Relaxed structures: SnSi3Ge4

Biaxial strain was applied to SnSi3Ge4 in the (10-10) plane. Positive strain is tensile. Indices refer to the conventional cell of the ordered crystal (R3m). On the cubic axes of the simpler crystal in which Si and Sn aren't told apart, (10-10) is of the type {211}. The atoms and the rest of the lattice relaxed, so that the only stress is the imposed one.

SnSi3Ge4 (R3m), relaxed in r2SCAN+rVV10 (VASP):
{"group": "R3m", "cell": {"a": 4.014, "c": 39.51}, "sites": [["Ge", "3a", 0, 0, 0.0573], ["Ge", "3a", 0, 0, 0.311], ["Ge", "3a", 0, 0, 0.564], ["Ge", "3a", 0, 0, 0.8171], ["Si", "3a", 0, 0, 0.2501], ["Si", "3a", 0, 0, 0.5031], ["Si", "3a", 0, 0, 0.9971], ["Sn", "3a", 0, 0, 0.7503]]}

SnSi3Ge4 (R3m), relaxed in PBEsol (SIESTA):
{"group": "R3m", "cell": {"a": 4.047, "c": 39.776}, "sites": [["Ge", "3a", 0, 0, 0.1828], ["Ge", "3a", 0, 0, 0.436], ["Ge", "3a", 0, 0, 0.689], ["Ge", "3a", 0, 0, 0.9427], ["Si", "3a", 0, 0, 0.0031], ["Si", "3a", 0, 0, 0.4969], ["Si", "3a", 0, 0, 0.75], ["Sn", "3a", 0, 0, 0.2495]]}

SnSi3Ge4 (R3m), -1.2% biaxial strain in the (10-10) plane, relaxed in LDA (VASP):
{"group": "Cm", "cell": {"a": 6.955, "b": 3.937, "c": 13.109, "beta": 99.88}, "sites": [["Ge", "2a", 0.1833, 0, 0.5478], ["Ge", "2a", 0.1895, 0.5, 0.0669], ["Ge", "2a", 0.4364, 0, 0.3076], ["Ge", "2a", 0.4443, 0.5, 0.8281], ["Si", "2a", 0.0024, 0, 0.0098], ["Si", "2a", 0.2493, 0.5, 0.2504], ["Si", "2a", 0.4964, 0, 0.4911], ["Sn", "2a", 0.2484, 0, 0.7483]]}

SnSi3Ge4 (R3m), -1.2% biaxial strain in the (10-10) plane, relaxed in PBEsol (SIESTA):
{"group": "Cm", "cell": {"a": 7.059, "b": 3.998, "c": 13.298, "beta": 99.91}, "sites": [["Ge", "2a", 0.1835, 0, 0.5479], ["Ge", "2a", 0.1892, 0.5, 0.0668], ["Ge", "2a", 0.4364, 0, 0.3075], ["Ge", "2a", 0.4441, 0.5, 0.828], ["Si", "2a", 0.0022, 0, 0.0098], ["Si", "2a", 0.2494, 0.5, 0.2504], ["Si", "2a", 0.4966, 0, 0.4911], ["Sn", "2a", 0.2486, 0, 0.7486]]}

SnSi3Ge4 (R3m), -2.4% biaxial strain in the (10-10) plane, relaxed in LDA (VASP):
{"group": "Cm", "cell": {"a": 7.009, "b": 3.889, "c": 12.945, "beta": 99.79}, "sites": [["Ge", "2a", 0.1842, 0, 0.547], ["Ge", "2a", 0.1898, 0.5, 0.0667], ["Ge", "2a", 0.4372, 0, 0.307], ["Ge", "2a", 0.4453, 0.5, 0.828], ["Si", "2a", 0.0015, 0, 0.0106], ["Si", "2a", 0.249, 0.5, 0.2511], ["Si", "2a", 0.4961, 0, 0.4914], ["Sn", "2a", 0.247, 0, 0.7483]]}

SnSi3Ge4 (R3m), -2.4% biaxial strain in the (10-10) plane, relaxed in PBEsol (SIESTA):
{"group": "Cm", "cell": {"a": 7.111, "b": 3.949, "c": 13.132, "beta": 99.81}, "sites": [["Ge", "2a", 0.1844, 0, 0.5468], ["Ge", "2a", 0.1897, 0.5, 0.0667], ["Ge", "2a", 0.437, 0, 0.3069], ["Ge", "2a", 0.4448, 0.5, 0.828], ["Si", "2a", 0.0015, 0, 0.0107], ["Si", "2a", 0.249, 0.5, 0.2511], ["Si", "2a", 0.4965, 0, 0.4913], ["Sn", "2a", 0.247, 0, 0.7484]]}

SnSi3Ge4 (R3m), -3.6% biaxial strain in the (10-10) plane, relaxed in LDA (VASP):
{"group": "Cm", "cell": {"a": 7.066, "b": 3.841, "c": 12.782, "beta": 99.71}, "sites": [["Ge", "2a", 0.1856, 0, 0.546], ["Ge", "2a", 0.19, 0.5, 0.0664], ["Ge", "2a", 0.4376, 0, 0.3064], ["Ge", "2a", 0.4462, 0.5, 0.8279], ["Si", "2a", 0.0004, 0, 0.0115], ["Si", "2a", 0.2482, 0.5, 0.2518], ["Si", "2a", 0.4963, 0, 0.4918], ["Sn", "2a", 0.2457, 0, 0.7482]]}

SnSi3Ge4 (R3m), -3.6% biaxial strain in the (10-10) plane, relaxed in r2SCAN+rVV10 (VASP):
{"group": "Cm", "cell": {"a": 7.104, "b": 3.87, "c": 12.88, "beta": 99.74}, "sites": [["Ge", "2a", 0.1853, 0, 0.5464], ["Ge", "2a", 0.1899, 0.5, 0.0663], ["Ge", "2a", 0.4375, 0, 0.3067], ["Ge", "2a", 0.446, 0.5, 0.8277], ["Si", "2a", 0.0006, 0, 0.0109], ["Si", "2a", 0.2483, 0.5, 0.2515], ["Si", "2a", 0.4963, 0, 0.4918], ["Sn", "2a", 0.2461, 0, 0.7487]]}

SnSi3Ge4 (R3m), -3.6% biaxial strain in the (10-10) plane, relaxed in PBEsol (SIESTA):
{"group": "Cm", "cell": {"a": 7.165, "b": 3.901, "c": 12.967, "beta": 99.74}, "sites": [["Ge", "2a", 0.1854, 0, 0.546], ["Ge", "2a", 0.1897, 0.5, 0.0664], ["Ge", "2a", 0.4375, 0, 0.3063], ["Ge", "2a", 0.4462, 0.5, 0.828], ["Si", "2a", 0.0003, 0, 0.0115], ["Si", "2a", 0.2483, 0.5, 0.2517], ["Si", "2a", 0.4964, 0, 0.4917], ["Sn", "2a", 0.2462, 0, 0.7484]]}

SnSi3Ge4 (R3m), -3.6% biaxial strain in the (10-10) plane, other dimensions held, relaxed in LDA (VASP):
{"group": "Cm", "cell": {"a": 6.901, "b": 3.841, "c": 12.809, "beta": 100.35}, "sites": [["Ge", "2a", 0.0556, 0, 0.1714], ["Ge", "2a", 0.0624, 0.5, 0.6932], ["Ge", "2a", 0.3105, 0, 0.9332], ["Ge", "2a", 0.3134, 0.5, 0.4536], ["Si", "2a", 0.0021, 0.5, 0.5086], ["Si", "2a", 0.2513, 0, 0.7486], ["Si", "2a", 0.4995, 0.5, 0.9888], ["Sn", "2a", 0.2553, 0.5, 0.2526]]}

SnSi3Ge4 (R3m), -3.6% biaxial strain in the (10-10) plane, other dimensions held, relaxed in PBEsol (SIESTA):
{"group": "Cm", "cell": {"a": 7.008, "b": 3.901, "c": 12.993, "beta": 100.36}, "sites": [["Ge", "2a", 0.1861, 0, 0.5463], ["Ge", "2a", 0.1895, 0.5, 0.0669], ["Ge", "2a", 0.4375, 0, 0.3068], ["Ge", "2a", 0.4447, 0.5, 0.8286], ["Si", "2a", 0.0006, 0, 0.0113], ["Si", "2a", 0.2487, 0.5, 0.2514], ["Si", "2a", 0.4976, 0, 0.4913], ["Sn", "2a", 0.2453, 0, 0.7476]]}
